Tetragonal RbNaGa2Si2 from first principles

RbNaGa2Si2 was built from RbNaAl2Si2 (P4mm) by replacing Al by Ga.

r2SCAN: meta-GGA DFT (VASP), gave the structure
PBEsol: plane-wave DFT (VASP), relaxed for itself
PET-OMat-S: machine-learned potential, relaxed for itself
BEEF-vdW: plane-wave DFT (VASP), relaxed for itself

Computing times, on virtual CPUs of a shared Intel Xeon server
Method | k-points | One run
r2SCAN (VASP) | 9×9×5 | 3.1 min on 1 CPU
PBEsol (VASP) | 9×9×5 | 70 s on 1 CPU
BEEF-vdW (VASP) | 9×9×5 | 1.9 min on 1 CPU
HSE06 (VASP) | 8×8×6 | 9.5 min on 16 CPUs
HSE12s (VASP) | 5×5×3 | 3.3 min on 12 CPUs
PET-OMat-S | n/a | under 1 s on 1 CPU
One run is the wall time to compute the 6-atom cell from scratch, at fixed geometry with those k-points, plus any analysis of its bands, orbitals and charges, which differs between methods. HSE06 (VASP) takes its exact exchange from every second k-point along each axis.

BEEF-vdW is a GGA with nonlocal correlation for dispersion forces, fitted with surface chemistry in mind. The density of states is a broadened average over interpolated bands, and can be 20% or more from the value at the Fermi level itself.

The crystal is tetragonal (P4mm). Its primitive cell in extended XYZ format, in Å:
6
Lattice="4.1846 0 0 0 4.1846 0 0 0 8.63" pbc="T T T"
Na 2.092 2.092 2.965
Ga 2.092 0 5.348
Ga 0 2.092 5.348
Si 0 0 3.783
Si 2.092 2.092 6.823
Rb 0 0 8.586

At 0 K, PET-OMat-S finds no imaginary vibration in a supercell of 24 atoms.

Property | Method and value
Formation energy (eV/atom) | r2SCAN gives −0.051, PBEsol gives −0.032, PET-OMat-S gives −0.006, BEEF-vdW gives 0.007
Volume per atom (Å³) | r2SCAN gives 25.19, PBEsol gives 24.55, PET-OMat-S gives 26.02, BEEF-vdW gives 26.15
Bulk modulus (GPa) | PET-OMat-S gives 15
Density of states at E_F (states/eV per atom) | r2SCAN gives 0.12, PBEsol gives 0.14, BEEF-vdW gives 0.16

It has no band gap in r2SCAN, and the states at the Fermi level are mainly Si p, Ga p and Ga s. It has none in HSE06 either. With 12×12×6 k-points in place of 9×9×5, r2SCAN gives a density of states at E_F of 0.19 states/eV per atom.